Relaxed structures: Sr2HfSnO6

A uniaxial stress strained Sr2HfSnO6 along [100]. Positive strain is tensile. The atoms and the rest of the lattice relaxed, so that the only stress is the imposed one.

Sr2HfSnO6 (P4/m), -0.8% uniaxial strain along [100], relaxed in PBE (GPAW):
{"group": "P2/m", "cell": {"a": 5.718, "b": 4.186, "c": 5.777, "beta": 90.01}, "sites": [["Hf", "1b", 0, 0.5, 0], ["O", "1a", 0, 0, 0], ["O", "1g", 0.5, 0, 0.5], ["O", "2n", 0.2003, 0.5, 0.3009], ["O", "2n", 0.3017, 0.5, 0.799], ["Sn", "1h", 0.5, 0.5, 0.5], ["Sr", "1c", 0, 0, 0.5], ["Sr", "1d", 0.5, 0, 0]]}

Sr2HfSnO6 (P4/m), +0.8% uniaxial strain along [100], relaxed in PBE (GPAW):
{"group": "P2/m", "cell": {"a": 5.751, "b": 4.172, "c": 5.81, "beta": 90.01}, "sites": [["Hf", "1b", 0, 0.5, 0], ["O", "1a", 0, 0, 0], ["O", "1g", 0.5, 0, 0.5], ["O", "2n", 0.2023, 0.5, 0.2989], ["O", "2n", 0.2996, 0.5, 0.7971], ["Sn", "1h", 0.5, 0.5, 0.5], ["Sr", "1c", 0, 0, 0.5], ["Sr", "1d", 0.5, 0, 0]]}

Sr2HfSnO6 (P4/m), +1.6% uniaxial strain along [100], relaxed in PBE (GPAW):
{"group": "P2/m", "cell": {"a": 5.738, "b": 4.165, "c": 5.856, "beta": 90.02}, "sites": [["Hf", "1b", 0, 0.5, 0], ["O", "1a", 0, 0, 0], ["O", "1g", 0.5, 0, 0.5], ["O", "2n", 0.2029, 0.5, 0.2976], ["O", "2n", 0.2989, 0.5, 0.796], ["Sn", "1h", 0.5, 0.5, 0.5], ["Sr", "1c", 0, 0, 0.5], ["Sr", "1d", 0.5, 0, 0]]}

Sr2HfSnO6 (P4/m), +1.6% uniaxial strain along [100], other dimensions held, relaxed in PBE (GPAW):
{"group": "P2/m", "cell": {"a": 5.764, "b": 4.179, "c": 5.856, "beta": 90.0}, "sites": [["Hf", "1b", 0, 0.5, 0], ["O", "1a", 0, 0, 0], ["O", "1g", 0.5, 0, 0.5], ["O", "2n", 0.2035, 0.5, 0.7028], ["O", "2n", 0.2982, 0.5, 0.2043], ["Sn", "1h", 0.5, 0.5, 0.5], ["Sr", "1c", 0, 0, 0.5], ["Sr", "1d", 0.5, 0, 0]]}
